Relaxed structures: CsNaHgF6

In CsNaHgF6, every Cs atom was replaced by Li, K or Rb. Each began in the structure of CsNaHgF6, and the atoms and the lattice relaxed within its symmetry.

CsNaHgF6 (P312), relaxed in SOGGA (VASP):
{"group": "P312", "cell": {"a": 5.907, "c": 6.189}, "sites": [["Cs", "1a", 0, 0, 0], ["F", "6l", 0.3854, 0.0289, 0.6899], ["Hg", "1f", "2/3", "1/3", 0.5], ["Na", "1d", "1/3", "2/3", 0.5]]}

CsNaHgF6 (P312), relaxed in r2SCAN+SOC (our DFT code):
{"group": "P312", "cell": {"a": 5.854, "c": 6.359}, "sites": [["Cs", "1a", 0, 0, 0], ["F", "6l", 0.3864, 0.0285, 0.684], ["Hg", "1f", "2/3", "1/3", 0.5], ["Na", "1d", "1/3", "2/3", 0.5]]}

CsNaHgF6 (P312), relaxed in HSE06 (our DFT code):
{"group": "P312", "cell": {"a": 5.928, "c": 6.357}, "sites": [["Cs", "1a", 0, 0, 0], ["F", "6l", 0.3902, 0.0327, 0.6832], ["Hg", "1f", "2/3", "1/3", 0.5], ["Na", "1d", "1/3", "2/3", 0.5]]}

CsNaHgF6 (P312), relaxed in HISS+SOC (our DFT code):
{"group": "P312", "cell": {"a": 5.947, "c": 6.242}, "sites": [["Cs", "1a", 0, 0, 0], ["F", "6l", 0.3885, 0.0371, 0.6767], ["Hg", "1f", "2/3", "1/3", 0.5], ["Na", "1d", "1/3", "2/3", 0.5]]}

LiNaHgF6 (P312), relaxed in PBEsol (our DFT code):
{"group": "P312", "cell": {"a": 5.533, "c": 4.37}, "sites": [["F", "6l", 0.3404, 0.0203, 0.7552], ["Hg", "1f", "2/3", "1/3", 0.5], ["Li", "1a", 0, 0, 0], ["Na", "1d", "1/3", "2/3", 0.5]]}

LiNaHgF6 (P312), relaxed in SOGGA (VASP):
{"group": "P312", "cell": {"a": 5.536, "c": 4.329}, "sites": [["F", "6l", 0.3371, 0.0177, 0.7579], ["Hg", "1f", "2/3", "1/3", 0.5], ["Li", "1a", 0, 0, 0], ["Na", "1d", "1/3", "2/3", 0.5]]}

LiNaHgF6 (P312), relaxed in r2SCAN+SOC (our DFT code):
{"group": "P312", "cell": {"a": 5.502, "c": 4.318}, "sites": [["F", "6l", 0.338, 0.0181, 0.7566], ["Hg", "1f", "2/3", "1/3", 0.5], ["Li", "1a", 0, 0, 0], ["Na", "1d", "1/3", "2/3", 0.5]]}

LiNaHgF6 (P312), relaxed in HSE06 (our DFT code):
{"group": "P312", "cell": {"a": 5.538, "c": 4.427}, "sites": [["F", "6l", 0.3427, 0.0227, 0.7522], ["Hg", "1f", "2/3", "1/3", 0.5], ["Li", "1a", 0, 0, 0], ["Na", "1d", "1/3", "2/3", 0.5]]}

LiNaHgF6 (P312), relaxed in HISS+SOC (our DFT code):
{"group": "P312", "cell": {"a": 5.549, "c": 4.438}, "sites": [["F", "6l", 0.3476, 0.0276, 0.7417], ["Hg", "1f", "2/3", "1/3", 0.5], ["Li", "1a", 0, 0, 0], ["Na", "1d", "1/3", "2/3", 0.5]]}

KNaHgF6 (P312), relaxed in PBEsol (our DFT code):
{"group": "P312", "cell": {"a": 5.85, "c": 5.486}, "sites": [["F", "6l", 0.3785, 0.0294, 0.709], ["Hg", "1f", "2/3", "1/3", 0.5], ["K", "1a", 0, 0, 0], ["Na", "1d", "1/3", "2/3", 0.5]]}

KNaHgF6 (P312), relaxed in SOGGA (VASP):
{"group": "P312", "cell": {"a": 5.864, "c": 5.448}, "sites": [["F", "6l", 0.3777, 0.0273, 0.7113], ["Hg", "1f", "2/3", "1/3", 0.5], ["K", "1a", 0, 0, 0], ["Na", "1d", "1/3", "2/3", 0.5]]}

KNaHgF6 (P312), relaxed in r2SCAN+SOC (our DFT code):
{"group": "P312", "cell": {"a": 5.824, "c": 5.46}, "sites": [["F", "6l", 0.3776, 0.0274, 0.7087], ["Hg", "1f", "2/3", "1/3", 0.5], ["K", "1a", 0, 0, 0], ["Na", "1d", "1/3", "2/3", 0.5]]}

KNaHgF6 (P312), relaxed in HSE06 (our DFT code):
{"group": "P312", "cell": {"a": 5.869, "c": 5.562}, "sites": [["F", "6l", 0.3811, 0.0311, 0.7057], ["Hg", "1f", "2/3", "1/3", 0.5], ["K", "1a", 0, 0, 0], ["Na", "1d", "1/3", "2/3", 0.5]]}

KNaHgF6 (P312), relaxed in HISS+SOC (our DFT code):
{"group": "P312", "cell": {"a": 5.887, "c": 5.42}, "sites": [["F", "6l", 0.3801, 0.0353, 0.6997], ["Hg", "1f", "2/3", "1/3", 0.5], ["K", "1a", 0, 0, 0], ["Na", "1d", "1/3", "2/3", 0.5]]}

RbNaHgF6 (P312), relaxed in SOGGA (VASP):
{"group": "P312", "cell": {"a": 5.886, "c": 5.808}, "sites": [["F", "6l", 0.3824, 0.028, 0.7005], ["Hg", "1f", "2/3", "1/3", 0.5], ["Na", "1d", "1/3", "2/3", 0.5], ["Rb", "1a", 0, 0, 0]]}

RbNaHgF6 (P312), relaxed in r2SCAN+SOC (our DFT code):
{"group": "P312", "cell": {"a": 5.835, "c": 5.903}, "sites": [["F", "6l", 0.3823, 0.0279, 0.696], ["Hg", "1f", "2/3", "1/3", 0.5], ["Na", "1d", "1/3", "2/3", 0.5], ["Rb", "1a", 0, 0, 0]]}

RbNaHgF6 (P312), relaxed in HSE06 (our DFT code):
{"group": "P312", "cell": {"a": 5.897, "c": 5.94}, "sites": [["F", "6l", 0.3861, 0.0318, 0.6945], ["Hg", "1f", "2/3", "1/3", 0.5], ["Na", "1d", "1/3", "2/3", 0.5], ["Rb", "1a", 0, 0, 0]]}

RbNaHgF6 (P312), relaxed in HISS+SOC (our DFT code):
{"group": "P312", "cell": {"a": 5.916, "c": 5.798}, "sites": [["F", "6l", 0.3844, 0.0362, 0.6885], ["Hg", "1f", "2/3", "1/3", 0.5], ["Na", "1d", "1/3", "2/3", 0.5], ["Rb", "1a", 0, 0, 0]]}

RbNaHgF6 (P312), held on the lattice of CsNaHgF6, relaxed in r2SCAN (our DFT code):
{"group": "P312", "cell": {"a": 5.853, "c": 6.369}, "sites": [["F", "6l", 0.3823, 0.0302, 0.6851], ["Hg", "1f", "2/3", "1/3", 0.5], ["Na", "1d", "1/3", "2/3", 0.5], ["Rb", "1a", 0, 0, 0]]}

RbNaHgF6 (P312), held on the lattice of CsNaHgF6, relaxed in PBEsol (our DFT code):
{"group": "P312", "cell": {"a": 5.902, "c": 6.229}, "sites": [["F", "6l", 0.3843, 0.0328, 0.6885], ["Hg", "1f", "2/3", "1/3", 0.5], ["Na", "1d", "1/3", "2/3", 0.5], ["Rb", "1a", 0, 0, 0]]}

RbNaHgF6 (P312), held on the lattice of CsNaHgF6, relaxed in SOGGA (VASP):
{"group": "P312", "cell": {"a": 5.907, "c": 6.189}, "sites": [["F", "6l", 0.383, 0.0306, 0.6907], ["Hg", "1f", "2/3", "1/3", 0.5], ["Na", "1d", "1/3", "2/3", 0.5], ["Rb", "1a", 0, 0, 0]]}

RbNaHgF6 (P312), held on the lattice of CsNaHgF6, relaxed in r2SCAN+SOC (our DFT code):
{"group": "P312", "cell": {"a": 5.854, "c": 6.359}, "sites": [["F", "6l", 0.3826, 0.0307, 0.6848], ["Hg", "1f", "2/3", "1/3", 0.5], ["Na", "1d", "1/3", "2/3", 0.5], ["Rb", "1a", 0, 0, 0]]}

RbNaHgF6 (P312), held on the lattice of CsNaHgF6, relaxed in HSE06 (our DFT code):
{"group": "P312", "cell": {"a": 5.929, "c": 6.359}, "sites": [["F", "6l", 0.3874, 0.0345, 0.6842], ["Hg", "1f", "2/3", "1/3", 0.5], ["Na", "1d", "1/3", "2/3", 0.5], ["Rb", "1a", 0, 0, 0]]}

RbNaHgF6 (P312), held on the lattice of CsNaHgF6, relaxed in HISS+SOC (our DFT code):
{"group": "P312", "cell": {"a": 5.946, "c": 6.246}, "sites": [["F", "6l", 0.3867, 0.039, 0.6782], ["Hg", "1f", "2/3", "1/3", 0.5], ["Na", "1d", "1/3", "2/3", 0.5], ["Rb", "1a", 0, 0, 0]]}
